ZrPtS3Se (Pm)

ZrPtS3Se was modelled from SnPtS3Se (Pm; itself made from PtS2 by substitution) by replacing Sn by Zr.

VASP relaxed the cell in r2SCAN+rVV10, with PBE PAW potentials (S, Se, Zr_sv, Pt), a 500 eV cutoff, Gaussian smearing of 0.1 eV. That geometry also served for G0W0@HSE06 (VASP). A copy was also relaxed with rev-vdW-DF2 (VASP).

Computing times, on virtual CPUs of a shared AMD EPYC server
Method | k-points | One run
r2SCAN+rVV10 (VASP) | 7×10×6 | 2.8 min on 6 CPUs
rev-vdW-DF2 (VASP) | 7×10×6 | 2 min on 2 CPUs
PBE0 (VASP) | 4×6×3 | 6 min on 16 CPUs
HSE06 (VASP) | 4×6×3 | 9.5 min on 16 CPUs
G0W0@HSE06 (VASP) | 3×6×3 | 95 min on 16 CPUs
evGW0@r2SCAN (VASP) | 3×4×3 | 54 min on 16 CPUs
G0W0+BSE (VASP) | 6×9×5 | 39 min on 16 CPUs
One run is the wall time to compute the 6-atom cell from scratch, at fixed geometry with those k-points, plus any analysis of its bands, orbitals and charges, which differs between methods. The time of a method with +BSE in its name includes its semilocal bands and screening, but not the run whose gap it borrows.

The G0W0@HSE06 k-mesh misses a band edge, which was reached by a step of 0.41 eV along the r2SCAN+rVV10 bands. Spin-orbit coupling is left out of the properties listed below, though the crystal holds Pt. The formation energy's elemental references include the S8 molecule. Optical values are for the mean permittivity over polarisations, from direct transitions, broadened by 0.1 eV or more, and lack excitons, local fields and phonons. They have a k-mesh of their own (12×16×10), which can leave them a few per cent off. For G0W0@HSE06 they come from the transitions of r2SCAN+rVV10, all moved by the difference between the direct gaps, which can jump by a few tenths of an eV where that gap changes its k-point or its bands. The onset of absorption is not the band gap. In tests on known crystals, it was typically 23% too low in PBEsol and 8% too low in r2SCAN. In tests on transparent crystals, the index at 589 nm was typically 11% too high in PBEsol and 6% too high in r2SCAN.

Property | r2SCAN+rVV10 | G0W0@HSE06 | rev-vdW-DF2
Band gap (eV) | 0.87 | 1.83 | 0.56
Formation energy (eV/atom) | −1.072 | n/a | −0.981
Volume per atom (Å³) | 21.54 | n/a | 21.17
Onset of strong absorption (10 per μm), in eV | 1.60 | 2.34 | 1.33
Reflectance at 589 nm (%) | 40.6 | 34.2 | 42.7

In r2SCAN+rVV10 the gap is indirect; the valence edge is mainly S p and Se p; the conduction edge is mainly Pt d and Se p. The self-consistent evGW0@r2SCAN in the program VASP gives a band gap of 1.71 eV.

data_ZrPtS3Se
_symmetry_space_group_name_H-M 'Pm'
_symmetry_Int_Tables_number 6
_cell_length_a 5.915
_cell_length_b 3.644
_cell_length_c 6.009
_cell_angle_alpha 90
_cell_angle_beta 93.8
_cell_angle_gamma 90
loop_
_atom_site_label
_atom_site_fract_x
_atom_site_fract_y
_atom_site_fract_z
S1 0.2612 0.5 0.1827
S2 0.7745 0.5 0.8025
S3 0.7391 0 0.3439
Se1 0.2363 0 0.6525
Zr1 0.9946 0 0.0398
Pt1 0.9942 0.5 0.4787